Relaxed structures: ZrNBr

Biaxial strain was applied to ZrNBr in the (001) plane. Positive strain is tensile. Indices refer to the conventional cell of the ordered crystal (Pmmn). The atoms and the rest of the lattice relaxed, so that the only stress is the imposed one.

ZrNBr (Pmmn), -1.6% biaxial strain in the (001) plane, relaxed in r2SCAN+D3(BJ) (VASP):
{"group": "Pmmn", "origin": 2, "cell": {"a": 3.553, "b": 4.039, "c": 8.819}, "sites": [["Br", "2a", 0.25, 0.25, 0.6587], ["N", "2a", 0.25, 0.25, 0.0313], ["Zr", "2b", 0.25, 0.75, 0.1037]]}

ZrNBr (Pmmn), -1.6% biaxial strain in the (001) plane, relaxed in PBE+D3(BJ) (VASP):
{"group": "Pmmn", "origin": 2, "cell": {"a": 3.545, "b": 4.043, "c": 8.789}, "sites": [["Br", "2a", 0.25, 0.25, 0.6574], ["N", "2a", 0.25, 0.25, 0.0323], ["Zr", "2b", 0.25, 0.75, 0.1039]]}

ZrNBr (Pmmn), -0.8% biaxial strain in the (001) plane, relaxed in r2SCAN+D3(BJ) (VASP):
{"group": "Pmmn", "origin": 2, "cell": {"a": 3.581, "b": 4.072, "c": 8.759}, "sites": [["Br", "2a", 0.25, 0.25, 0.6587], ["N", "2a", 0.25, 0.25, 0.0316], ["Zr", "2b", 0.25, 0.75, 0.1028]]}

ZrNBr (Pmmn), -0.8% biaxial strain in the (001) plane, relaxed in PBE+D3(BJ) (VASP):
{"group": "Pmmn", "origin": 2, "cell": {"a": 3.574, "b": 4.076, "c": 8.728}, "sites": [["Br", "2a", 0.25, 0.25, 0.6573], ["N", "2a", 0.25, 0.25, 0.0327], ["Zr", "2b", 0.25, 0.75, 0.1029]]}

ZrNBr (Pmmn), +0.8% biaxial strain in the (001) plane, relaxed in r2SCAN+D3(BJ) (VASP):
{"group": "Pmmn", "origin": 2, "cell": {"a": 3.639, "b": 4.137, "c": 8.64}, "sites": [["Br", "2a", 0.25, 0.25, 0.6585], ["N", "2a", 0.25, 0.25, 0.0323], ["Zr", "2b", 0.25, 0.75, 0.1009]]}

ZrNBr (Pmmn), +0.8% biaxial strain in the (001) plane, relaxed in PBE+D3(BJ) (VASP):
{"group": "Pmmn", "origin": 2, "cell": {"a": 3.632, "b": 4.141, "c": 8.604}, "sites": [["Br", "2a", 0.25, 0.25, 0.6571], ["N", "2a", 0.25, 0.25, 0.0334], ["Zr", "2b", 0.25, 0.75, 0.101]]}

ZrNBr (Pmmn), +1.6% biaxial strain in the (001) plane, relaxed in r2SCAN+D3(BJ) (VASP):
{"group": "Pmmn", "origin": 2, "cell": {"a": 3.668, "b": 4.17, "c": 8.579}, "sites": [["Br", "2a", 0.25, 0.25, 0.6584], ["N", "2a", 0.25, 0.25, 0.0326], ["Zr", "2b", 0.25, 0.75, 0.1]]}

ZrNBr (Pmmn), +1.6% biaxial strain in the (001) plane, relaxed in PBE+D3(BJ) (VASP):
{"group": "Pmmn", "origin": 2, "cell": {"a": 3.661, "b": 4.174, "c": 8.539}, "sites": [["Br", "2a", 0.25, 0.25, 0.6568], ["N", "2a", 0.25, 0.25, 0.0338], ["Zr", "2b", 0.25, 0.75, 0.1001]]}

ZrNBr (Pmmn), +1.6% biaxial strain in the (001) plane, other dimensions held, relaxed in r2SCAN+D3(BJ) (VASP):
{"group": "Pmmn", "origin": 2, "cell": {"a": 3.668, "b": 4.17, "c": 8.701}, "sites": [["Br", "2a", 0.25, 0.25, 0.6624], ["N", "2a", 0.25, 0.25, 0.032], ["Zr", "2b", 0.25, 0.75, 0.0988]]}

ZrNBr (Pmmn), +1.6% biaxial strain in the (001) plane, other dimensions held, relaxed in PBE+D3(BJ) (VASP):
{"group": "Pmmn", "origin": 2, "cell": {"a": 3.661, "b": 4.174, "c": 8.666}, "sites": [["Br", "2a", 0.25, 0.25, 0.6611], ["N", "2a", 0.25, 0.25, 0.0331], ["Zr", "2b", 0.25, 0.75, 0.0989]]}
